Relaxed structures: HfGeSi2O8

In HfGeSi2O8, a fraction x of the Si atoms was replaced by Sn. Every composition used one cell of 12 atoms with 2 of these sites, and the atoms and the lattice relaxed.

HfGeSi2O8 (I-4m2), unstable to distortion according to a learned potential, relaxed in r2SCAN (VASP):
{"group": "I-4m2", "cell": {"a": 6.335, "c": 5.998}, "sites": [["Ge", "2a", 0, 0, 0], ["Hf", "2d", 0, 0.5, 0.75], ["O", "8i", 0, 0.1857, 0.6833], ["O", "8i", 0, 0.3055, 0.0684], ["Si", "2b", 0, 0, 0.5], ["Si", "2c", 0, 0.5, 0.25]]}

HfGeSnSiO8 (I-4m2), unstable to distortion according to a learned potential, relaxed in r2SCAN (VASP):
{"group": "I-4m2", "cell": {"a": 6.341, "c": 6.643}, "sites": [["Ge", "2a", 0, 0, 0], ["Hf", "2d", 0, 0.5, 0.75], ["O", "8i", 0, 0.1927, 0.6609], ["O", "8i", 0, 0.2859, 0.0404], ["Si", "2b", 0, 0, 0.5], ["Sn", "2c", 0, 0.5, 0.25]]}

HfGeSnSiO8 (I-4m2), unstable to distortion according to a learned potential, relaxed in PBEsol (VASP):
{"group": "I-4m2", "cell": {"a": 6.354, "c": 6.613}, "sites": [["Ge", "2a", 0, 0, 0], ["Hf", "2c", 0, 0.5, 0.25], ["O", "8i", 0, 0.1916, 0.3355], ["O", "8i", 0, 0.2884, 0.9635], ["Si", "2b", 0, 0, 0.5], ["Sn", "2d", 0, 0.5, 0.75]]}

HfGeSn2O8 (I-4m2), unstable to distortion according to a learned potential, relaxed in PBEsol (VASP):
{"group": "I-4m2", "cell": {"a": 6.485, "c": 6.966}, "sites": [["Ge", "2a", 0, 0, 0], ["Hf", "2c", 0, 0.5, 0.25], ["O", "8i", 0, 0.1932, 0.2917], ["O", "8i", 0, 0.2964, 0.9623], ["Sn", "2b", 0, 0, 0.5], ["Sn", "2d", 0, 0.5, 0.75]]}
